Ba2FeAuN (P4/mmm)

This crystal was modelled from Ba2CoAuN (P4/mmm) by replacing Co by Fe.

The geometry is from r2SCAN (our DFT code, 500 eV cutoff) under symmetry constraints. Values from the hybrid HSE06 (our DFT code) and PBEsol (our DFT code) follow a separate relaxation.

Computing times, on virtual CPUs of a shared Intel Xeon server
Method | k-points | One run
r2SCAN (our DFT code) | 7×7×11 | 4.5 min on 8 CPUs
PBEsol (our DFT code) | 7×7×11 | 4 min on 1 CPU
r2SCAN+rVV10 (our DFT code) | 7×7×11 | 94 s on 2 CPUs
HSE06 (our DFT code) | 6×6×9 | 4.4 min on 16 CPUs
One run is the wall time to compute the 5-atom cell from scratch, at fixed geometry with those k-points, plus any analysis of its bands, orbitals and charges, which differs between methods.

r2SCAN tends to overstate a metal's moments. HSE06 tends to make a metal's bands too wide and its moments too large, so a GGA is often nearer to measurement. The density of states is a broadened average over interpolated bands, and can be 20% or more from the value at the Fermi level itself. The spins were started parallel, and another order may lie lower.

data_Ba2FeAuN
_symmetry_space_group_name_H-M 'P4/mmm'
_symmetry_Int_Tables_number 123
_cell_length_a 5.782
_cell_length_b 5.782
_cell_length_c 3.744
_cell_angle_alpha 90
_cell_angle_beta 90
_cell_angle_gamma 90
loop_
_atom_site_label
_atom_site_fract_x
_atom_site_fract_y
_atom_site_fract_z
N1 0 0 0.5
Fe1 0 0 0
Ba1 0 0.5 0.5
Au1 0.5 0.5 0

Property | r2SCAN | HSE06 | PBEsol
Formation energy (eV/atom) | −0.540 | −0.503 | −0.491
Spin moment per atom (μB) | 0.51 | 0.52 | 0.07
Volume per atom (Å³) | 25.03 | 25.35 | 22.66
Bulk modulus (GPa) | n/a | 51 | 66
Density of states at E_F (states/eV per atom) | 0.56 | 0.41 | 0.76

It has no band gap in r2SCAN. It has none in HSE06 either. PBEsol+SOC in the program VASP disagrees on the density of states at E_F, giving 1.06 states/eV per atom. The machine-learned potential SevenNet-0 disagrees on the bulk modulus, giving 32 GPa. PBEsol+DMFT in the program w2dynamics has no result, as it moved more charge than its fixed density allows.

At 0 K, r2SCAN finds no imaginary vibration at the zone centre, though the machine-learned potential SevenNet-0 finds a vibration that is very soft or unstable.